Relaxed structures: TiW2NiSi4

A uniaxial stress strained TiW2NiSi4 along [010]. Positive strain is tensile. Indices refer to the conventional cell of the ordered crystal (Pm). The atoms and the rest of the lattice relaxed, so that the only stress is the imposed one.

TiW2NiSi4 (Pm), relaxed in r2SCAN+rVV10:
{"group": "Pm", "cell": {"a": 4.769, "b": 4.012, "c": 5.762, "beta": 100.35}, "sites": [["Ni", "1b", 0.0514, 0.5, 0.9044], ["Si", "1a", 0.2176, 0, 0.5457], ["Si", "1a", 0.2882, 0, 0.9889], ["Si", "1b", 0.5752, 0.5, 0.9142], ["Si", "1b", 0.9174, 0.5, 0.4786], ["Ti", "1b", 0.3878, 0.5, 0.3067], ["W", "1a", 0.7244, 0, 0.6826], ["W", "1a", 0.8381, 0, 0.1788]]}

TiW2NiSi4 (Pm), relaxed in HSE06:
{"group": "Pm", "cell": {"a": 4.769, "b": 4.077, "c": 5.678, "beta": 100.65}, "sites": [["Ni", "1b", 0.0529, 0.5, 0.9054], ["Si", "1a", 0.2199, 0, 0.5444], ["Si", "1a", 0.2824, 0, 0.9911], ["Si", "1b", 0.573, 0.5, 0.9085], ["Si", "1b", 0.9204, 0.5, 0.4786], ["Ti", "1b", 0.3896, 0.5, 0.3093], ["W", "1a", 0.7287, 0, 0.6849], ["W", "1a", 0.8331, 0, 0.1778]]}

TiW2NiSi4 (Pm), -1.2% uniaxial strain along [010], relaxed in r2SCAN:
{"group": "Pm", "cell": {"a": 4.779, "b": 3.966, "c": 5.84, "beta": 99.99}, "sites": [["Ni", "1b", 0.0519, 0.5, 0.9032], ["Si", "1a", 0.2152, 0, 0.5465], ["Si", "1a", 0.2909, 0, 0.9885], ["Si", "1b", 0.5795, 0.5, 0.9194], ["Si", "1b", 0.915, 0.5, 0.4781], ["Ti", "1b", 0.3861, 0.5, 0.304], ["W", "1a", 0.7204, 0, 0.6809], ["W", "1a", 0.841, 0, 0.1794]]}

TiW2NiSi4 (Pm), -1.2% uniaxial strain along [010], relaxed in PBEsol:
{"group": "Pm", "cell": {"a": 4.787, "b": 4.026, "c": 5.712, "beta": 101.03}, "sites": [["Ni", "1b", 0.05, 0.5, 0.9057], ["Si", "1a", 0.2219, 0, 0.5463], ["Si", "1a", 0.2829, 0, 0.9938], ["Si", "1b", 0.5702, 0.5, 0.9078], ["Si", "1b", 0.9199, 0.5, 0.4762], ["Ti", "1b", 0.3909, 0.5, 0.3099], ["W", "1a", 0.7302, 0, 0.6817], ["W", "1a", 0.834, 0, 0.1785]]}

TiW2NiSi4 (Pm), -1.2% uniaxial strain along [010], relaxed in r2SCAN+rVV10:
{"group": "Pm", "cell": {"a": 4.773, "b": 3.965, "c": 5.816, "beta": 100.11}, "sites": [["Ni", "1b", 0.0513, 0.5, 0.9037], ["Si", "1a", 0.2162, 0, 0.5466], ["Si", "1a", 0.29, 0, 0.9889], ["Si", "1b", 0.5777, 0.5, 0.9176], ["Si", "1b", 0.9161, 0.5, 0.4781], ["Ti", "1b", 0.3868, 0.5, 0.3047], ["W", "1a", 0.7217, 0, 0.681], ["W", "1a", 0.8401, 0, 0.1794]]}

TiW2NiSi4 (Pm), -1.2% uniaxial strain along [010], relaxed in HSE06:
{"group": "Pm", "cell": {"a": 4.769, "b": 4.031, "c": 5.726, "beta": 100.32}, "sites": [["Ni", "1b", 0.0527, 0.5, 0.9045], ["Si", "1a", 0.2184, 0, 0.545], ["Si", "1a", 0.2849, 0, 0.9903], ["Si", "1b", 0.5752, 0.5, 0.9117], ["Si", "1b", 0.9188, 0.5, 0.479], ["Ti", "1b", 0.3884, 0.5, 0.3069], ["W", "1a", 0.7257, 0, 0.684], ["W", "1a", 0.8359, 0, 0.1785]]}

TiW2NiSi4 (Pm), +1.2% uniaxial strain along [010], relaxed in r2SCAN:
{"group": "Pm", "cell": {"a": 4.772, "b": 4.063, "c": 5.737, "beta": 100.44}, "sites": [["Ni", "1b", 0.0521, 0.5, 0.9044], ["Si", "1a", 0.2178, 0, 0.5448], ["Si", "1a", 0.2871, 0, 0.9888], ["Si", "1b", 0.5748, 0.5, 0.9131], ["Si", "1b", 0.9176, 0.5, 0.4787], ["Ti", "1b", 0.388, 0.5, 0.3081], ["W", "1a", 0.7258, 0, 0.6841], ["W", "1a", 0.8369, 0, 0.1782]]}

TiW2NiSi4 (Pm), +1.2% uniaxial strain along [010], relaxed in PBEsol:
{"group": "Pm", "cell": {"a": 4.806, "b": 4.124, "c": 5.587, "beta": 101.99}, "sites": [["Ni", "1b", 0.0492, 0.5, 0.9097], ["Si", "1a", 0.2278, 0, 0.5454], ["Si", "1a", 0.2725, 0, 0.9975], ["Si", "1b", 0.5635, 0.5, 0.897], ["Si", "1b", 0.9282, 0.5, 0.4746], ["Ti", "1b", 0.3971, 0.5, 0.317], ["W", "1a", 0.7404, 0, 0.6806], ["W", "1a", 0.8213, 0, 0.1783]]}

TiW2NiSi4 (Pm), +1.2% uniaxial strain along [010], relaxed in r2SCAN+rVV10:
{"group": "Pm", "cell": {"a": 4.768, "b": 4.061, "c": 5.711, "beta": 100.6}, "sites": [["Ni", "1b", 0.0513, 0.5, 0.9051], ["Si", "1a", 0.2191, 0, 0.545], ["Si", "1a", 0.2858, 0, 0.9895], ["Si", "1b", 0.5726, 0.5, 0.9106], ["Si", "1b", 0.9192, 0.5, 0.4785], ["Ti", "1b", 0.3891, 0.5, 0.309], ["W", "1a", 0.7274, 0, 0.6838], ["W", "1a", 0.8355, 0, 0.1784]]}

TiW2NiSi4 (Pm), +1.2% uniaxial strain along [010], relaxed in HSE06:
{"group": "Pm", "cell": {"a": 4.785, "b": 4.129, "c": 5.61, "beta": 101.3}, "sites": [["Ni", "1b", 0.0533, 0.5, 0.9076], ["Si", "1a", 0.2233, 0, 0.5437], ["Si", "1a", 0.2754, 0, 0.9929], ["Si", "1b", 0.5701, 0.5, 0.904], ["Si", "1b", 0.9252, 0.5, 0.4769], ["Ti", "1b", 0.3935, 0.5, 0.314], ["W", "1a", 0.7352, 0, 0.6841], ["W", "1a", 0.8239, 0, 0.1769]]}

TiW2NiSi4 (Pm), +2.4% uniaxial strain along [010], relaxed in r2SCAN:
{"group": "Pm", "cell": {"a": 4.773, "b": 4.111, "c": 5.687, "beta": 100.75}, "sites": [["Ni", "1b", 0.0519, 0.5, 0.9056], ["Si", "1a", 0.2197, 0, 0.5441], ["Si", "1a", 0.2839, 0, 0.9896], ["Si", "1b", 0.5721, 0.5, 0.9092], ["Si", "1b", 0.9201, 0.5, 0.4783], ["Ti", "1b", 0.3898, 0.5, 0.3104], ["W", "1a", 0.7294, 0, 0.6848], ["W", "1a", 0.8331, 0, 0.1779]]}

TiW2NiSi4 (Pm), +2.4% uniaxial strain along [010], relaxed in PBEsol:
{"group": "Pm", "cell": {"a": 4.811, "b": 4.173, "c": 5.538, "beta": 102.26}, "sites": [["Ni", "1b", 0.0489, 0.5, 0.9118], ["Si", "1a", 0.2299, 0, 0.5439], ["Si", "1a", 0.2686, 0, 0.9987], ["Si", "1b", 0.5612, 0.5, 0.893], ["Si", "1b", 0.9318, 0.5, 0.4742], ["Ti", "1b", 0.4, 0.5, 0.32], ["W", "1a", 0.744, 0, 0.6801], ["W", "1a", 0.8156, 0, 0.1782]]}

TiW2NiSi4 (Pm), +2.4% uniaxial strain along [010], relaxed in r2SCAN+rVV10:
{"group": "Pm", "cell": {"a": 4.771, "b": 4.109, "c": 5.659, "beta": 100.93}, "sites": [["Ni", "1b", 0.0511, 0.5, 0.9066], ["Si", "1a", 0.2213, 0, 0.5444], ["Si", "1a", 0.2822, 0, 0.9905], ["Si", "1b", 0.5697, 0.5, 0.9063], ["Si", "1b", 0.922, 0.5, 0.478], ["Ti", "1b", 0.3912, 0.5, 0.3116], ["W", "1a", 0.7315, 0, 0.6843], ["W", "1a", 0.831, 0, 0.1783]]}

TiW2NiSi4 (Pm), +2.4% uniaxial strain along [010], relaxed in HSE06:
{"group": "Pm", "cell": {"a": 4.799, "b": 4.178, "c": 5.547, "beta": 101.74}, "sites": [["Ni", "1b", 0.0536, 0.5, 0.9103], ["Si", "1a", 0.226, 0, 0.5426], ["Si", "1a", 0.2688, 0, 0.9947], ["Si", "1b", 0.5676, 0.5, 0.8992], ["Si", "1b", 0.9309, 0.5, 0.4761], ["Ti", "1b", 0.3982, 0.5, 0.3187], ["W", "1a", 0.7401, 0, 0.6817], ["W", "1a", 0.8146, 0, 0.1768]]}

TiW2NiSi4 (Pm), +2.4% uniaxial strain along [010], other dimensions held, relaxed in r2SCAN:
{"group": "Pm", "cell": {"a": 4.775, "b": 4.111, "c": 5.785, "beta": 100.21}, "sites": [["Ni", "1b", 0.0528, 0.5, 0.9044], ["Si", "1a", 0.217, 0, 0.5429], ["Si", "1a", 0.2874, 0, 0.9873], ["Si", "1b", 0.5771, 0.5, 0.9154], ["Si", "1b", 0.9157, 0.5, 0.48], ["Ti", "1b", 0.3867, 0.5, 0.3067], ["W", "1a", 0.7258, 0, 0.686], ["W", "1a", 0.8374, 0, 0.1774]]}

TiW2NiSi4 (Pm), +2.4% uniaxial strain along [010], other dimensions held, relaxed in PBEsol:
{"group": "Pm", "cell": {"a": 4.794, "b": 4.173, "c": 5.651, "beta": 101.48}, "sites": [["Ni", "1b", 0.0507, 0.5, 0.9086], ["Si", "1a", 0.2259, 0, 0.5432], ["Si", "1a", 0.275, 0, 0.9945], ["Si", "1b", 0.5671, 0.5, 0.9011], ["Si", "1b", 0.9244, 0.5, 0.4763], ["Ti", "1b", 0.394, 0.5, 0.3142], ["W", "1a", 0.7389, 0, 0.6838], ["W", "1a", 0.824, 0, 0.1782]]}

TiW2NiSi4 (Pm), +2.4% uniaxial strain along [010], other dimensions held, relaxed in r2SCAN+rVV10:
{"group": "Pm", "cell": {"a": 4.77, "b": 4.109, "c": 5.761, "beta": 100.36}, "sites": [["Ni", "1b", 0.0521, 0.5, 0.9051], ["Si", "1a", 0.2182, 0, 0.5431], ["Si", "1a", 0.2863, 0, 0.9879], ["Si", "1b", 0.5751, 0.5, 0.9132], ["Si", "1b", 0.9171, 0.5, 0.4798], ["Ti", "1b", 0.3876, 0.5, 0.3075], ["W", "1a", 0.7273, 0, 0.6858], ["W", "1a", 0.8363, 0, 0.1777]]}

TiW2NiSi4 (Pm), +2.4% uniaxial strain along [010], other dimensions held, relaxed in HSE06:
{"group": "Pm", "cell": {"a": 4.771, "b": 4.178, "c": 5.674, "beta": 100.69}, "sites": [["Ni", "1b", 0.0545, 0.5, 0.9062], ["Si", "1a", 0.221, 0, 0.5418], ["Si", "1a", 0.2792, 0, 0.9908], ["Si", "1b", 0.574, 0.5, 0.908], ["Si", "1b", 0.9206, 0.5, 0.4787], ["Ti", "1b", 0.3901, 0.5, 0.311], ["W", "1a", 0.7324, 0, 0.6874], ["W", "1a", 0.8282, 0, 0.1762]]}
